Pb2TiSnO6 (I4mm)

The starting structure is that of PbTiO3 (P4mm), with 1/2 of the Ti replaced by Sn in one ordered arrangement.

Structure relaxed by PBEsol in the program VASP. Also run on that structure: LAK (VASP). Relaxed separately: the machine-learned potential SevenNet-l3i5.

Computing times, on virtual CPUs of a shared server
Method | k-points | One run
PBEsol (VASP) | 6×6×6 | 3 min on 1 CPU
LAK (VASP) | 6×6×6 | 6.6 min on 1 CPU
SevenNet-l3i5 | n/a | under 1 s on 1 CPU
One run is the wall time to compute the 10-atom cell from scratch, at fixed geometry with those k-points, plus any analysis of its bands, orbitals and charges, which differs between methods.

Spin-orbit coupling is left out of the properties listed below, though the crystal holds Pb.

data_Pb2TiSnO6
_symmetry_space_group_name_H-M 'I4mm'
_symmetry_Int_Tables_number 107
_cell_length_a 5.657
_cell_length_b 5.657
_cell_length_c 8.084
_cell_angle_alpha 90
_cell_angle_beta 90
_cell_angle_gamma 90
loop_
_atom_site_label
_atom_site_fract_x
_atom_site_fract_y
_atom_site_fract_z
O1 0.2558 0.2558 0.248
O2 0 0 0.4922
O3 0 0 0.9778
Ti1 0 0 0.7241
Sn1 0 0 0.2249
Pb1 0 0.5 0.4494

Ti has 6 O at 1.87 to 2.05 Å; Sn has 6 O at 2.00 to 2.16 Å; Pb has 4 O at 2.58 Å.

Property | Method and value
Band gap (eV) | PBEsol gives 2.43, LAK gives 3.20
Formation energy (eV/atom) | PBEsol gives −1.944, SevenNet-l3i5 gives −1.830
Volume per atom (Å³) | PBEsol gives 12.94, SevenNet-l3i5 gives 13.46
Harmonic-mean electron mass (m_e) | PBEsol gives 0.321
Harmonic-mean hole mass (m_e) | PBEsol gives 0.61
Highest TO phonon at Γ (cm⁻¹) | PBEsol gives 780, SevenNet-l3i5 gives 743

In PBEsol the gap is indirect; the valence edge is mainly O p and Pb s.

A sample of this composition has been made, with a cell that fits P4mm (Jaffe et al., 1955).

At 0 K, PBEsol finds it unstable, with imaginary vibration at the zone centre (down to 69i cm⁻¹).